Relaxed structures: Mg3Zn3S2Se4

The amount of Fe in Mg3Zn3S2Se4 was varied, by putting it in place of one Zn atom (next to 2 S and 2 Se) in cells of 48 and 24 atoms. In each cell the atoms and the lattice relaxed.

Mg3Zn3S2Se4 (P-4m2), relaxed in PBEsol (VASP):
{"group": "P-4m2", "cell": {"a": 4.017, "c": 17.15}, "sites": [["Mg", "1a", 0, 0, 0], ["Mg", "2e", 0, 0, 0.3275], ["S", "2g", 0, 0.5, 0.2457], ["Se", "2g", 0, 0.5, 0.5815], ["Se", "2g", 0, 0.5, 0.9087], ["Zn", "1c", 0.5, 0.5, 0.5], ["Zn", "2f", 0.5, 0.5, 0.1729]]}

Fe substituting for Zn (next to 2 S and 2 Se) in Mg3Zn3S2Se4 (P-4m2), 8.33% Fe, spin-polarized, relaxed in PBEsol (VASP):
48
Lattice="0 0 -8.0337 0 8.0356 0 17.121 -4.0178 -4.0168" pbc="T T T"
Zn 14.159 -2.009 -10.042
Se 9.95 0 -10.042
Se 15.561 -0.004 -10.042
Zn 14.168 2.009 -10.042
Se 9.95 4.018 -10.042
Se 15.561 4.022 -10.042
S 12.912 -2.009 -8.033
Mg 0.009 0.013 -8.03
Mg 5.596 0.002 -8.031
Mg 11.514 0.002 -8.034
Se 1.604 2.009 -8
Se 7.159 2.009 -8.031
S 12.92 2.009 -8.032
Mg 0.009 4.004 -8.03
Mg 5.596 4.016 -8.031
Mg 11.514 4.016 -8.034
Se 1.554 6.027 -8.038
Se 7.156 6.027 -8.031
Zn 8.557 -2.009 -6.025
Zn 14.16 -2.009 -6.025
S 4.18 0.004 -6.025
Se 9.953 0 -6.025
Se 15.568 -0.007 -6.025
Fe 3.012 2.009 -6.025
Zn 8.558 2.009 -6.025
Zn 14.175 2.009 -6.025
S 4.18 4.014 -6.025
Se 9.953 4.017 -6.025
Se 15.568 4.024 -6.025
Zn 2.945 6.027 -6.025
Se 1.604 2.009 -4.051
S 12.912 -2.009 -4.017
Mg 0.009 0.013 -4.021
Mg 5.596 0.002 -4.019
Mg 11.514 0.002 -4.016
Se 7.159 2.009 -4.019
S 12.92 2.009 -4.018
Mg 0.009 4.004 -4.021
Mg 5.596 4.016 -4.019
Mg 11.514 4.016 -4.016
Se 1.554 6.027 -4.012
Se 7.156 6.027 -4.02
S 4.203 -0.002 -2.008
Zn 2.949 2.009 -2.008
Zn 8.553 2.009 -2.008
S 4.203 4.019 -2.008
Zn 2.959 6.027 -2.008
Zn 8.551 6.027 -2.008

Fe substituting for Zn (next to 2 S and 2 Se) in Mg3Zn3S2Se4 (P-4m2), 16.7% Fe, spin-polarized, relaxed in PBEsol (VASP):
24
Lattice="0 -4.0186 -4.0181 0 4.0186 -4.0181 17.0833 0 4.0181" pbc="T T T"
S 4.165 -0.014 -6.027
Se 1.595 -2.009 -4.052
Se 7.133 -2.009 -4.017
Mg 0.019 0 -4.018
Mg 5.57 0 -4.018
Mg 11.488 0 -4.018
Se 1.595 2.009 -3.984
Se 7.133 2.009 -4.019
Zn 2.947 -2.009 -2.009
Zn 8.53 -2.009 -2.009
Zn 14.139 -2.009 -2.009
S 4.165 0.014 -2.009
Se 9.926 0.001 -2.009
Se 15.538 0.001 -2.009
Fe 2.988 2.009 -2.009
Zn 8.528 2.009 -2.009
Zn 14.136 2.009 -2.009
S 12.89 -2.009 -0.001
Mg 0.019 0 0
Mg 5.57 0 0
Mg 11.488 0 0
S 12.89 2.009 0.001
Se 9.926 -0.001 2.009
Se 15.538 -0.001 2.009
